Crystal record: TaGaOBr2Cl2 (P1)

TaGaOBr2Cl2 was derived from TaGaOCl4 (C2) by replacing 50% of the Cl by Br in an ordered pattern.

How was it computed?
The geometry is from rev-vdW-DF2 (VASP, 520 eV cutoff). Single-point runs followed with the hybrid HSE06 (VASP) and r2SCAN+rVV10 (VASP).

Computing times, on virtual CPUs of a shared Intel Xeon server
Method | k-points | One run
rev-vdW-DF2 (VASP) | 4×4×4 | 3.1 min on 12 CPUs
r2SCAN+rVV10 (VASP) | 4×4×4 | 4.9 min on 8 CPUs
M05 (VASP) | 2×2×2 | 8.4 min on 12 CPUs
HSE06 (VASP) | 2×2×2 | 5.6 min on 12 CPUs
One run is the wall time to compute the 14-atom cell from scratch, at fixed geometry with those k-points, plus any analysis of its bands, orbitals and charges, which differs between methods.

The formation energy's elemental references include the Br2 molecule.

What does the calculation predict?
Property | rev-vdW-DF2 | HSE06 | r2SCAN+rVV10
Band gap (eV) | 1.54 | 2.30 | 1.77
Formation energy (eV/atom) | −1.553 | n/a | n/a
Volume per atom (Å³) | 24.71 | n/a | n/a
Harmonic-mean hole mass (m_e) | 0.72 | n/a | 0.73

In rev-vdW-DF2 the gap is direct in this ordered cell; the valence edge is mainly Br p and Ga s; the conduction edge is mainly Ta d. M05 typically makes a semiconductor's gap 0.8 eV too wide. The hybrid M05 in the program VASP disagrees on the band gap, giving 3.44 eV.

What is known of its stability?
Its rev-vdW-DF2 energy of mixing from TaGaOCl4 and TaGaOBr4 in the C2 structure is +4 meV/atom.

Where are the atoms?
The crystal is triclinic (P1). Its primitive cell in POSCAR format:
TaGaOBr2Cl2
1.0
-6.427 1.9118 0.1341
0.0282 7.7389 0.0144
1.9423 -3.8751 -6.995
O Cl Br Ga Ta
2 4 4 2 2
Direct
0.0031 0.7991 0.503
0.9969 0.2976 0.4971
0.7351 0.202 0.6743
0.2652 0.8974 0.3256
0.729 0.4655 0.1924
0.2705 0.6345 0.8076
0.7073 0.7099 0.6736
0.2924 0.3903 0.3261
0.7017 0.9571 0.1792
0.299 0.1434 0.8207
0.001 0.0411 0.0004
0.9987 0.5422 0.9998
0.0004 0.0446 0.5003
0.9998 0.5445 0.4998